Relaxed structures: HfTiGe2

In HfTiGe2, every Hf atom was replaced by Zr or Nb. Each began in the structure of HfTiGe2, and the atoms and the lattice relaxed within its symmetry.

ZrTiGe2 (Pmma), relaxed in PBE (VASP):
{"group": "Pmma", "cell": {"a": 7.664, "b": 3.858, "c": 4.843}, "sites": [["Ge", "2a", 0, 0, 0], ["Ge", "2d", 0, 0.5, 0.5], ["Ti", "2e", 0.25, 0, 0.4901], ["Zr", "2f", 0.25, 0.5, 0.989]]}

NbTiGe2 (Pmmm), unstable to distortion according to a learned potential, relaxed in PBE (VASP):
{"group": "Pmmm", "cell": {"a": 3.662, "b": 3.827, "c": 4.748}, "sites": [["Ge", "1f", 0.5, 0.5, 0], ["Ge", "1g", 0, 0.5, 0.5], ["Nb", "1d", 0.5, 0, 0.5], ["Ti", "1a", 0, 0, 0]]}

NbTiGe2 (Pmmm), held on the lattice of HfTiGe2, relaxed in PBEsol (GPAW):
{"group": "Pmmm", "cell": {"a": 3.787, "b": 3.793, "c": 4.724}, "sites": [["Ge", "1b", 0.5, 0, 0], ["Ge", "1h", 0.5, 0.5, 0.5], ["Nb", "1e", 0, 0.5, 0], ["Ti", "1c", 0, 0, 0.5]]}

NbTiGe2 (Pmmm), held on the lattice of HfTiGe2, relaxed in PBE (VASP):
{"group": "Pmmm", "cell": {"a": 3.807, "b": 3.834, "c": 4.836}, "sites": [["Ge", "1b", 0.5, 0, 0], ["Ge", "1h", 0.5, 0.5, 0.5], ["Nb", "1e", 0, 0.5, 0], ["Ti", "1c", 0, 0, 0.5]]}
